Relaxed structures: In3GaSe4

In In3GaSe4, one Se atom in 16 (site 1 of 4) was replaced by P or Cl. All runs used one cell of 32 atoms, in which the atoms and the lattice relaxed.

In3GaSe4 (P3m1), relaxed in PBE+D3(BJ) (VASP):
{"group": "P3m1", "cell": {"a": 3.961, "c": 16.706}, "sites": [["Ga", "1c", "2/3", "1/3", 0.8331], ["In", "1a", 0, 0, 0.1654], ["In", "1a", 0, 0, 0.3322], ["In", "1c", "2/3", "1/3", 0.676], ["Se", "1a", 0, 0, 0.5966], ["Se", "1a", 0, 0, 0.8991], ["Se", "1c", "2/3", "1/3", 0.0858], ["Se", "1c", "2/3", "1/3", 0.4117]]}

P substituting for Se (site 1 of 4) in In3GaSe4 (P3m1), 1 in 16, spin-polarized, relaxed in PBE+D3(BJ) (VASP):
{"group": "P3m1", "cell": {"a": 7.958, "c": 16.35}, "sites": [["Ga", "1a", 0, 0, 0.1663], ["Ga", "3d", 0.0007, 0.5004, 0.1667], ["In", "1a", 0, 0, 0.3268], ["In", "1c", "2/3", "1/3", 0.6647], ["In", "1c", "2/3", "1/3", 0.8353], ["In", "3d", 0.001, 0.5005, 0.3277], ["In", "3d", 0.1575, 0.3149, 0.6618], ["In", "3d", 0.167, 0.3341, 0.8329], ["P", "1a", 0, 0, 0.5853], ["Se", "1a", 0, 0, 0.9142], ["Se", "1c", "2/3", "1/3", 0.1009], ["Se", "1c", "2/3", "1/3", 0.4065], ["Se", "3d", 0.001, 0.5005, 0.9151], ["Se", "3d", 0.0021, 0.5011, 0.5884], ["Se", "3d", 0.1659, 0.3317, 0.4074], ["Se", "3d", 0.1667, 0.3334, 0.1001]]}

Cl substituting for Se (site 1 of 4) in In3GaSe4 (P3m1), 1 in 16, spin-polarized, relaxed in PBE+D3(BJ) (VASP):
{"group": "P3m1", "cell": {"a": 7.931, "c": 16.655}, "sites": [["Cl", "1a", 0, 0, 0.5908], ["Ga", "1a", 0, 0, 0.1656], ["Ga", "3d", 0.0005, 0.5002, 0.1663], ["In", "1a", 0, 0, 0.3234], ["In", "1c", "2/3", "1/3", 0.6659], ["In", "1c", "2/3", "1/3", 0.8335], ["In", "3d", 0.0007, 0.5004, 0.324], ["In", "3d", 0.1693, 0.3387, 0.8366], ["In", "3d", 0.1753, 0.3506, 0.6694], ["Se", "1a", 0, 0, 0.9124], ["Se", "1c", "2/3", "1/3", 0.1009], ["Se", "1c", "2/3", "1/3", 0.4034], ["Se", "3d", 0.1663, 0.3326, 0.4037], ["Se", "3d", 0.167, 0.334, 0.1004], ["Se", "3d", 0.5002, 0.0004, 0.585], ["Se", "3d", 0.5022, 0.0045, 0.9159]]}
